Orthorhombic Rb2Sn2Br3I3 from first principles

This crystal was built from Cs2Pb2Br3I3 (Cmmm; itself made from CsPbI3 by substitution) by replacing Pb by Sn, then replacing Cs by Rb.

Method
The DFT code relaxed the cell in PBEsol, with the DFT code's soft PAW datasets, plane waves to 420 eV, Gaussian smearing of 0.02 eV. That geometry also served for r2SCAN. A copy was also relaxed with the machine-learned potential PET-OMat-S.

Computing times, on virtual CPUs of a shared Intel Xeon (Granite Rapids) server
Method | k-points | One run
PBEsol | 3×3×5 | 1.7 min on 1 CPU
r2SCAN | 3×3×5 | 44 s on 1 CPU
PET-OMat-S | n/a | under 1 s on 1 CPU
One run is the wall time to compute the 10-atom cell from scratch, at fixed geometry with those k-points, plus any analysis of its bands, orbitals and charges, which differs between methods.

A machine-learned potential finds that this structure, once disturbed, distorts and gains at least 20 meV per atom. Spin-orbit coupling is left out of the properties listed below, though the crystal holds I. The formation energy's elemental references include the Br2 molecule and the I2 molecule.

Structure
The crystal is orthorhombic (Cmmm). Its primitive cell in POSCAR format:
Rb2Sn2Br3I3
1.0
5.9756 0 -6.1889
-5.9756 0 -6.1889
0 5.7197 0
Br I Rb Sn
3 3 2 2
Direct
0.281 0.719 0.5
0.719 0.281 0.5
0.5 0.5 0
0 0 0
0.5 0 0
0 0.5 0
0.3031 0.3031 0.5
0.6969 0.6969 0.5
0.2538 0.7462 0
0.7462 0.2538 0

Rb has 4 Br at 3.58 to 3.76 and 4 I at 4.19 Å; Sn has 3 Br at 2.88 to 2.94 and 3 I at 3.03 to 3.09 Å.

Properties
Method | Band gap (eV) | Formation energy (eV/atom) | Volume per atom (Å³) | Bulk modulus (GPa)
PBEsol | 0.14 | −1.184 | 42.31 | n/a
PET-OMat-S | n/a | −1.169 | 45.39 | 16
r2SCAN | 0.30 | n/a | n/a | n/a

The PBEsol gap is so narrow that the bands may be crossed or inverted.

Stability
At 0 K, PET-OMat-S finds a vibration that is very soft or unstable.